Crystal record: PbZnSTe (R3m)

PbZnSTe was modelled from PbSnSTe (R3m; itself made from PbSnTe2 by substitution) by replacing Sn by Zn.

Structure relaxed by PBE in our DFT code. Also run on that structure: the hybrid HSE06@PBE (GPAW). Relaxed separately: the machine-learned potential PET-OMAD-S.

Computing times, on virtual CPUs of a shared Intel Xeon (Granite Rapids) server
Method | k-points | One run
PBE (our DFT code) | 8×8×8 | 48 s on 1 CPU
HSE06@PBE (GPAW) | 4×4×4 | not given
PET-OMAD-S | n/a | under 1 s on 1 CPU
One run is the wall time to compute the 4-atom cell from scratch, at fixed geometry with those k-points, plus any analysis of its bands, orbitals and charges, which differs between methods.

A machine-learned potential finds that this structure, once disturbed, distorts and gains at least 162 meV per atom. The HSE06@PBE k-mesh misses a band edge, which was reached by a step of 0.08 eV along the PBE bands. Spin-orbit coupling is left out of the properties listed below, though the crystal holds Pb and Te. The formation energy's elemental references include the S8 molecule. In PBE, the valence edge lies off the points of symmetry and was only roughly located, which at times puts the hole mass 10% or more off.

Property | Method and value
Band gap (eV) | PBE gives 0.68, HSE06@PBE gives 1.13
Formation energy (eV/atom) | PBE gives −0.340, PET-OMAD-S gives −0.344
Volume per atom (Å³) | PBE gives 28.25, PET-OMAD-S gives 23.79
Harmonic-mean electron mass (m_e) | PBE gives 0.238
Harmonic-mean hole mass (m_e) | PBE gives 0.75
Highest TO phonon at Γ (cm⁻¹) | PBE gives 199, PET-OMAD-S gives 187

In PBE the gap is indirect; the valence edge is mainly S p and Te p; the conduction edge is mainly Zn s and Pb p.

At 0 K, PBE finds it unstable against strain.

The crystal is trigonal (R3m). Its primitive cell in extended XYZ format, in Å:
4
Lattice="-4.2424 0 0 -2.1212 -3.6741 0 2.1212 1.2247 7.2493" pbc="T T T"
S -4.242 -2.449 1.729
Zn -2.121 -1.225 3.916
Te 0 0 4.88
Pb 0 0 0.349

Zn has 3 Te at 2.63 Å; Pb has 3 S at 2.81 Å.